Relaxed structures: BaScO2I

In BaScO2I, one I atom in 6 was replaced by S, Se or Te. All runs used one cell of 30 atoms, in which the atoms and the lattice relaxed.

BaScO2I (C2/c), relaxed in PBEsol:
{"group": "C2/c", "cell": {"a": 6.043, "b": 13.729, "c": 5.654, "beta": 90.01}, "sites": [["Ba", "4e", 0, 0.4013, 0.75], ["I", "4e", 0, 0.2405, 0.25], ["O", "8f", 0.218, 0, 0.5], ["Sc", "4e", 0, 0.0434, 0.75]]}

S substituting for I in BaScO2I (C2/c), 1 in 6, spin-polarized, relaxed in PBEsol:
30
Lattice="6.044 0 -5.6663 -2.9592 -6.8564 -5.5989 -2.9592 6.8564 -5.5989" pbc="T T T"
Sc 0.132 -0.627 -15.49
O -1.205 -0.054 -14.065
O 1.423 -0.023 -14.064
Sc 0.087 0.576 -12.663
I 0.136 -3.329 -12.606
O 1.395 -0.053 -11.26
O -4.597 0.033 -11.199
O -1.234 0.021 -11.233
Ba 3.051 1.39 -9.936
Ba 0.073 -5.501 -9.837
Sc 0.073 -0.618 -9.837
I 0.073 3.314 -9.837
I 3.181 -3.549 -9.7
Ba -2.905 1.39 -9.739
O -1.248 -0.053 -8.415
O 1.38 0.021 -8.442
I 0.01 -3.329 -7.069
Ba -2.949 -1.392 -7.004
Ba 3.099 -1.342 -7.035
Sc 0.059 0.576 -7.012
S -2.949 3.634 -7.004
Ba 0.007 5.514 -7.041
O 4.74 0.062 -5.658
O 1.352 -0.054 -5.61
O -1.276 -0.023 -5.611
I -0.075 3.307 -4.376
Sc 0.015 -0.627 -4.185
O -1.3 0.033 -2.809
O 1.325 0.062 -2.819
Sc 0.01 0.644 -1.405

Se substituting for I in BaScO2I (C2/c), 1 in 6, spin-polarized, relaxed in PBEsol:
30
Lattice="6.0517 0 -5.6657 -2.9651 -6.8832 -5.6004 -2.9651 6.8832 -5.6004" pbc="T T T"
Sc 0.128 -0.632 -15.495
O -1.201 -0.044 -14.069
O 1.427 -0.034 -14.07
Sc 0.102 0.58 -12.67
I 0.14 -3.335 -12.6
O 1.4 -0.057 -11.259
O -4.606 0.028 -11.204
O -1.227 0.028 -11.24
Ba 3.053 1.379 -9.917
Ba 0.071 -5.521 -9.839
Sc 0.071 -0.616 -9.839
Ba -2.911 1.379 -9.76
I 0.071 3.327 -9.839
I 3.19 -3.568 -9.681
O -1.258 -0.057 -8.419
O 1.369 0.028 -8.437
I 0.002 -3.335 -7.077
Ba -2.955 -1.4 -7.006
Ba 3.079 -1.331 -7.029
Sc 0.04 0.58 -7.008
Se -2.955 3.658 -7.006
Ba 0.028 5.552 -7.048
O 4.744 0.063 -5.655
O -1.285 -0.034 -5.608
O 1.343 -0.044 -5.609
I -0.083 3.315 -4.396
Sc 0.014 -0.632 -4.182
O -1.304 0.028 -2.808
O 1.328 0.063 -2.822
Sc 0.01 0.631 -1.406

Te substituting for I in BaScO2I (C2/c), 1 in 6, spin-polarized, relaxed in PBEsol:
30
Lattice="6.0575 0 -5.6626 -2.9842 -6.9309 -5.6148 -2.9842 6.9309 -5.6148" pbc="T T T"
Sc 0.091 -0.633 -15.519
O 1.407 -0.051 -14.095
O -1.219 -0.018 -14.09
Sc 0.106 0.588 -12.694
I 0.12 -3.347 -12.622
O -1.235 0.036 -11.267
O 1.39 -0.049 -11.269
O -4.644 0.016 -11.234
Ba 0.052 -5.554 -9.854
Sc 0.052 -0.603 -9.854
Ba 3.049 1.359 -9.889
I 0.052 3.351 -9.854
Ba -2.945 1.359 -9.819
I 3.163 -3.601 -9.689
O -1.286 -0.049 -8.438
O 1.339 0.036 -8.441
I -0.016 -3.347 -7.085
Ba 0.054 5.615 -7.065
Ba -2.977 -1.406 -7.022
Ba 3.034 -1.316 -7.028
Sc -0.002 0.588 -7.014
Te -2.977 3.664 -7.022
O 4.739 0.057 -5.651
O -1.303 -0.051 -5.612
O 1.323 -0.018 -5.617
I -0.075 3.33 -4.404
Sc 0.013 -0.633 -4.189
O -1.31 0.016 -2.811
O 1.333 0.057 -2.827
Sc 0.007 0.603 -1.408
